Computed properties of In2NbVO8 (Amm2)

This crystal was built from InVO4 (Cmcm) by making a 1 + 1 superlattice of V and Nb (001) planes.

Structure relaxed by r2SCAN in the program VASP. Also run on that structure: the hybrid HSE06 (VASP) and local-orbital PBEsol+U (SIESTA; U = 2.5 eV on V 3d). Relaxed separately: PBEsol (Quantum ESPRESSO).

Computing times, on virtual CPUs of a shared AMD EPYC server
Method | k-points | One run
r2SCAN (VASP) | 5×5×4 | not given
r2SCAN (GPAW) | 5×5×4 | 16 min on 8 CPUs
PBEsol (Quantum ESPRESSO) | 5×5×4 | not given
PBEsol+U (SIESTA) | 5×5×4 | not given
LAK (VASP) | 5×5×4 | not given
MVS (VASP) | 5×5×4 | not given
B3LYP (VASP) | 3×3×2 | not given
HSE06 (VASP) | 3×3×2 | not given
One run is the wall time to compute the 12-atom cell from scratch, at fixed geometry with those k-points, plus any analysis of its bands, orbitals and charges, which differs between methods.

Property | Method and value
Band gap (eV) | r2SCAN gives 3.59, HSE06 gives 4.76, PBEsol gives 3.21, PBEsol+U gives 3.19
Formation energy (eV/atom) | r2SCAN gives −2.354, PBEsol gives −2.152
Volume per atom (Å³) | r2SCAN gives 14.18, PBEsol gives 14.06
Harmonic-mean electron mass (m_e) | r2SCAN gives 2.679
Harmonic-mean hole mass (m_e) | r2SCAN gives 1.67, PBEsol gives 1.64

In r2SCAN the gap is nearly direct; the valence edge is mainly O p; the conduction edge is mainly V d.

At 0 K, the machine-learned potential PET-OMAD-S finds no imaginary vibration in a supercell of 48 atoms.

data_In2NbVO8
_symmetry_space_group_name_H-M 'Amm2'
_symmetry_Int_Tables_number 38
_cell_length_a 6.66
_cell_length_b 5.908
_cell_length_c 8.651
_cell_angle_alpha 90
_cell_angle_beta 90
_cell_angle_gamma 90
loop_
_atom_site_label
_atom_site_fract_x
_atom_site_fract_y
_atom_site_fract_z
O1 0.2214 0 0.2415
O2 0.2966 0 0.753
O3 0 0.2685 0.4806
O4 0.5 0.2487 0.0249
Nb1 0 0 0.3601
V1 0.5 0 0.6397
In1 0.2546 0 0.0001

Nb has 4 O at 1.80 to 1.90 Å; V has 4 O at 1.67 to 1.79 Å; In has 6 O at 2.10 to 2.21 Å.